Relaxed structures: YbPt3

In YbPt3, a fraction x of the Pt atoms was replaced by Pd. Every composition used one cell of 8 atoms with 6 of these sites, and the atoms and the lattice relaxed.

YbPt3 (Pm-3m), relaxed in r2SCAN (our DFT code) (doubtful):
{"group": "Pm-3m", "cell": {"a": 4.071}, "sites": [["Pt", "3c", 0, 0.5, 0.5], ["Yb", "1a", 0, 0, 0]]}

YbPt3 (Pm-3m), relaxed in LDA (VASP):
{"group": "Pm-3m", "cell": {"a": 3.962}, "sites": [["Pt", "3c", 0, 0.5, 0.5], ["Yb", "1a", 0, 0, 0]]}

YbPt3 (Pm-3m), relaxed in LAK (VASP):
{"group": "Pm-3m", "cell": {"a": 4.098}, "sites": [["Pt", "3c", 0, 0.5, 0.5], ["Yb", "1a", 0, 0, 0]]}

YbPt3 (Pm-3m), relaxed in OFR2 (VASP):
{"group": "Pm-3m", "cell": {"a": 4.001}, "sites": [["Pt", "3c", 0, 0.5, 0.5], ["Yb", "1a", 0, 0, 0]]}

YbPt3 (Pm-3m), relaxed in HSE12s (our DFT code):
{"group": "Pm-3m", "cell": {"a": 4.086}, "sites": [["Pt", "3c", 0, 0.5, 0.5], ["Yb", "1a", 0, 0, 0]]}

YbPt3 (Pm-3m), relaxed in HSE06 (our DFT code):
{"group": "Pm-3m", "cell": {"a": 4.081}, "sites": [["Pt", "3c", 0, 0.5, 0.5], ["Yb", "1a", 0, 0, 0]]}

Yb2PdPt5 (I4/mmm), relaxed in PBEsol (our DFT code):
{"group": "I4/mmm", "cell": {"a": 5.692, "c": 8.132}, "sites": [["Pd", "2b", 0, 0, 0.5], ["Pt", "2a", 0, 0, 0], ["Pt", "8f", 0.25, 0.25, 0.25], ["Yb", "4c", 0, 0.5, 0]]}

Yb2PdPt5 (I4/mmm), relaxed in LDA (VASP):
{"group": "I4/mmm", "cell": {"a": 5.579, "c": 7.977}, "sites": [["Pd", "2b", 0, 0, 0.5], ["Pt", "2a", 0, 0, 0], ["Pt", "8f", 0.25, 0.25, 0.25], ["Yb", "4c", 0, 0.5, 0]]}

Yb2PdPt5 (I4/mmm), relaxed in OFR2 (VASP):
{"group": "I4/mmm", "cell": {"a": 5.635, "c": 8.07}, "sites": [["Pd", "2b", 0, 0, 0.5], ["Pt", "2a", 0, 0, 0], ["Pt", "8f", 0.25, 0.25, 0.25], ["Yb", "4c", 0, 0.5, 0]]}

YbPd2Pt (P4/mmm), relaxed in PBEsol (our DFT code):
{"group": "P4/mmm", "cell": {"a": 4.069, "c": 3.977}, "sites": [["Pd", "2e", 0, 0.5, 0.5], ["Pt", "1c", 0.5, 0.5, 0], ["Yb", "1a", 0, 0, 0]]}

YbPd2Pt (P4/mmm), relaxed in LDA (VASP):
{"group": "P4/mmm", "cell": {"a": 3.999, "c": 3.853}, "sites": [["Pd", "2e", 0, 0.5, 0.5], ["Pt", "1c", 0.5, 0.5, 0], ["Yb", "1a", 0, 0, 0]]}

YbPd2Pt (P4/mmm), relaxed in LAK (VASP):
{"group": "P4/mmm", "cell": {"a": 4.174, "c": 4.045}, "sites": [["Pd", "2e", 0, 0.5, 0.5], ["Pt", "1c", 0.5, 0.5, 0], ["Yb", "1a", 0, 0, 0]]}

YbPd2Pt (P4/mmm), relaxed in OFR2 (VASP):
{"group": "P4/mmm", "cell": {"a": 4.047, "c": 3.905}, "sites": [["Pd", "2e", 0, 0.5, 0.5], ["Pt", "1c", 0.5, 0.5, 0], ["Yb", "1a", 0, 0, 0]]}

YbPd2Pt (P4/mmm), relaxed in HSE12s (our DFT code):
{"group": "P4/mmm", "cell": {"a": 4.184, "c": 3.977}, "sites": [["Pd", "2e", 0, 0.5, 0.5], ["Pt", "1c", 0.5, 0.5, 0], ["Yb", "1a", 0, 0, 0]]}

YbPd2Pt (P4/mmm), relaxed in HSE06 (our DFT code):
{"group": "P4/mmm", "cell": {"a": 4.161, "c": 3.994}, "sites": [["Pd", "2e", 0, 0.5, 0.5], ["Pt", "1c", 0.5, 0.5, 0], ["Yb", "1a", 0, 0, 0]]}

Yb2Pd5Pt (I4/mmm), relaxed in PBEsol (our DFT code):
{"group": "I4/mmm", "cell": {"a": 5.739, "c": 8.001}, "sites": [["Pd", "2a", 0, 0, 0], ["Pd", "8f", 0.25, 0.25, 0.25], ["Pt", "2b", 0, 0, 0.5], ["Yb", "4c", 0, 0.5, 0]]}

Yb2Pd5Pt (I4/mmm), relaxed in LDA (VASP):
{"group": "I4/mmm", "cell": {"a": 5.62, "c": 7.78}, "sites": [["Pd", "2a", 0, 0, 0], ["Pd", "8f", 0.25, 0.25, 0.25], ["Pt", "2b", 0, 0, 0.5], ["Yb", "4c", 0, 0.5, 0]]}

Yb2Pd5Pt (I4/mmm), relaxed in OFR2 (VASP):
{"group": "I4/mmm", "cell": {"a": 5.694, "c": 7.883}, "sites": [["Pd", "2a", 0, 0, 0], ["Pd", "8f", 0.25, 0.25, 0.25], ["Pt", "2b", 0, 0, 0.5], ["Yb", "4c", 0, 0.5, 0]]}

YbPd3 (Pm-3m), relaxed in r2SCAN (our DFT code) (doubtful):
{"group": "Pm-3m", "cell": {"a": 4.078}, "sites": [["Pd", "3c", 0, 0.5, 0.5], ["Yb", "1a", 0, 0, 0]]}

YbPd3 (Pm-3m), relaxed in PBEsol (our DFT code):
{"group": "Pm-3m", "cell": {"a": 4.04}, "sites": [["Pd", "3c", 0, 0.5, 0.5], ["Yb", "1a", 0, 0, 0]]}

YbPd3 (Pm-3m), relaxed in LDA (VASP):
{"group": "Pm-3m", "cell": {"a": 3.942}, "sites": [["Pd", "3c", 0, 0.5, 0.5], ["Yb", "1a", 0, 0, 0]]}

YbPd3 (Pm-3m), relaxed in OFR2 (VASP):
{"group": "Pm-3m", "cell": {"a": 3.997}, "sites": [["Pd", "3c", 0, 0.5, 0.5], ["Yb", "1a", 0, 0, 0]]}

YbPd3 (Pm-3m), relaxed in HSE06 (our DFT code):
{"group": "Pm-3m", "cell": {"a": 4.122}, "sites": [["Pd", "3c", 0, 0.5, 0.5], ["Yb", "1a", 0, 0, 0]]}
